Relaxed structures: Li5PS

In Li5PS, every Li atom was replaced by Na or K. Each began in the structure of Li5PS, and the atoms and the lattice relaxed within its symmetry.

Li5PS (P4/mmm), relaxed in PBEsol+D3(BJ) (GPAW):
{"group": "P4/mmm", "cell": {"a": 3.984, "c": 5.85}, "sites": [["Li", "1a", 0, 0, 0], ["Li", "4i", 0, 0.5, 0.27], ["P", "1c", 0.5, 0.5, 0], ["S", "1b", 0, 0, 0.5]]}

Li5PS (P4/mmm), relaxed in BEEF-vdW (VASP):
{"group": "P4/mmm", "cell": {"a": 4.047, "c": 5.984}, "sites": [["Li", "1a", 0, 0, 0], ["Li", "4i", 0, 0.5, 0.2698], ["P", "1c", 0.5, 0.5, 0], ["S", "1b", 0, 0, 0.5]]}

Li5PS (P4/mmm), relaxed in PBEsol+D3 (SIESTA):
{"group": "P4/mmm", "cell": {"a": 4.009, "c": 5.9}, "sites": [["Li", "1a", 0, 0, 0], ["Li", "4i", 0, 0.5, 0.2705], ["P", "1c", 0.5, 0.5, 0], ["S", "1b", 0, 0, 0.5]]}

Na5PS (P4/mmm), relaxed in HSE06 (VASP):
{"group": "P4/mmm", "cell": {"a": 4.684, "c": 6.989}, "sites": [["Na", "1a", 0, 0, 0], ["Na", "4i", 0, 0.5, 0.2726], ["P", "1c", 0.5, 0.5, 0], ["S", "1b", 0, 0, 0.5]]}

Na5PS (P4/mmm), relaxed in PBEsol (VASP):
{"group": "P4/mmm", "cell": {"a": 4.676, "c": 6.98}, "sites": [["Na", "1a", 0, 0, 0], ["Na", "4i", 0, 0.5, 0.2732], ["P", "1c", 0.5, 0.5, 0], ["S", "1b", 0, 0, 0.5]]}

Na5PS (P4/mmm), relaxed in PBEsol+D3(BJ) (GPAW):
{"group": "P4/mmm", "cell": {"a": 4.58, "c": 6.8}, "sites": [["Na", "1a", 0, 0, 0], ["Na", "4i", 0, 0.5, 0.273], ["P", "1c", 0.5, 0.5, 0], ["S", "1b", 0, 0, 0.5]]}

Na5PS (P4/mmm), relaxed in BEEF-vdW (VASP):
{"group": "P4/mmm", "cell": {"a": 4.732, "c": 7.045}, "sites": [["Na", "1a", 0, 0, 0], ["Na", "4i", 0, 0.5, 0.2732], ["P", "1c", 0.5, 0.5, 0], ["S", "1b", 0, 0, 0.5]]}

Na5PS (P4/mmm), relaxed in SCAN (VASP):
{"group": "P4/mmm", "cell": {"a": 4.663, "c": 6.895}, "sites": [["Na", "1a", 0, 0, 0], ["Na", "4i", 0, 0.5, 0.2741], ["P", "1c", 0.5, 0.5, 0], ["S", "1b", 0, 0, 0.5]]}

Na5PS (P4/mmm), relaxed in PBEsol+D3 (SIESTA):
{"group": "P4/mmm", "cell": {"a": 4.618, "c": 6.906}, "sites": [["Na", "1a", 0, 0, 0], ["Na", "4i", 0, 0.5, 0.2736], ["P", "1c", 0.5, 0.5, 0], ["S", "1b", 0, 0, 0.5]]}

K5PS (P4/mmm), relaxed in HSE06 (VASP):
{"group": "P4/mmm", "cell": {"a": 5.356, "c": 7.933}, "sites": [["K", "1a", 0, 0, 0], ["K", "4i", 0, 0.5, 0.2763], ["P", "1c", 0.5, 0.5, 0], ["S", "1b", 0, 0, 0.5]]}

K5PS (P4/mmm), relaxed in PBEsol (VASP):
{"group": "P4/mmm", "cell": {"a": 5.305, "c": 7.835}, "sites": [["K", "1a", 0, 0, 0], ["K", "4i", 0, 0.5, 0.2769], ["P", "1c", 0.5, 0.5, 0], ["S", "1b", 0, 0, 0.5]]}

K5PS (P4/mmm), relaxed in PBEsol+D3(BJ) (GPAW):
{"group": "P4/mmm", "cell": {"a": 5.178, "c": 7.611}, "sites": [["K", "1a", 0, 0, 0], ["K", "4i", 0, 0.5, 0.2766], ["P", "1c", 0.5, 0.5, 0], ["S", "1b", 0, 0, 0.5]]}

K5PS (P4/mmm), relaxed in BEEF-vdW (VASP):
{"group": "P4/mmm", "cell": {"a": 5.449, "c": 8.065}, "sites": [["K", "1a", 0, 0, 0], ["K", "4i", 0, 0.5, 0.2772], ["P", "1c", 0.5, 0.5, 0], ["S", "1b", 0, 0, 0.5]]}

K5PS (P4/mmm), relaxed in SCAN (VASP):
{"group": "P4/mmm", "cell": {"a": 5.343, "c": 7.802}, "sites": [["K", "1a", 0, 0, 0], ["K", "4i", 0, 0.5, 0.2763], ["P", "1c", 0.5, 0.5, 0], ["S", "1b", 0, 0, 0.5]]}

K5PS (P4/mmm), relaxed in PBEsol+D3 (SIESTA):
{"group": "P4/mmm", "cell": {"a": 5.249, "c": 7.722}, "sites": [["K", "1a", 0, 0, 0], ["K", "4i", 0, 0.5, 0.277], ["P", "1c", 0.5, 0.5, 0], ["S", "1b", 0, 0, 0.5]]}
